Ag5InF8 (C2/m)

The starting structure is a calculated one from the Alexandria database (agm006090680).

VASP relaxed the cell in HSE06, with PBE PAW potentials (F, Ag, In_d), a 520 eV cutoff, Gaussian smearing of 0.1 eV, 25% exact exchange screened at 0.2 1/Å, and energies, forces and stresses corrected to twice the k-points along each axis by r2SCAN's change. A copy was also relaxed with r2SCAN (VASP), the machine-learned potential PET-MAD-S 1.6 and PBEsol (GPAW).

Computing times, on virtual CPUs of a shared Intel Xeon server
Method | k-points | One run
HSE06 (VASP) | 2×2×2 | not given
PBEsol (GPAW) | 5×5×5 | 2.7 min on 8 CPUs
r2SCAN (VASP) | 5×5×5 | not given
PET-MAD-S 1.6 | n/a | under 1 s on 1 CPU
One run is the wall time to compute the 14-atom cell from scratch, at fixed geometry with those k-points, plus any analysis of its bands, orbitals and charges, which differs between methods. Semilocal runs correct the energies, forces and stresses of HSE06 (VASP) for a coarse k-mesh, and a single run's time leaves them out.

The HSE06 k-mesh is coarse, which can put its gap about 0.1 eV off.

data_Ag5InF8
_symmetry_space_group_name_H-M 'C2/m'
_symmetry_Int_Tables_number 12
_cell_length_a 10.327
_cell_length_b 7.518
_cell_length_c 7.247
_cell_angle_alpha 90
_cell_angle_beta 123.1
_cell_angle_gamma 90
loop_
_atom_site_label
_atom_site_fract_x
_atom_site_fract_y
_atom_site_fract_z
F1 0.2361 0 0.7419
F2 0.2807 0 0.2103
F3 0.0298 0.1909 0.3157
Ag1 0 0 0
Ag2 0.25 0.25 0
Ag3 0.3982 0 0.5965
In1 0 0 0.5

In has 6 F at 2.09 Å.

At 0 K, PET-MAD-S 1.6 finds a vibration that is very soft or unstable.

Property | HSE06 | r2SCAN | PET-MAD-S 1.6 | PBEsol
Band gap (eV) | 2.31 | 0.82 | n/a | 0.25
Formation energy (eV/atom) | −1.543 | −1.608 | −1.614 | −1.293
Volume per atom (Å³) | 16.83 | 15.62 | 15.55 | 15.52
Bulk modulus (GPa) | n/a | n/a | 51 | n/a
Harmonic-mean electron mass (m_e) | n/a | 0.489 | n/a | n/a

In HSE06 the gap is direct; the valence edge is mainly Ag d and F p.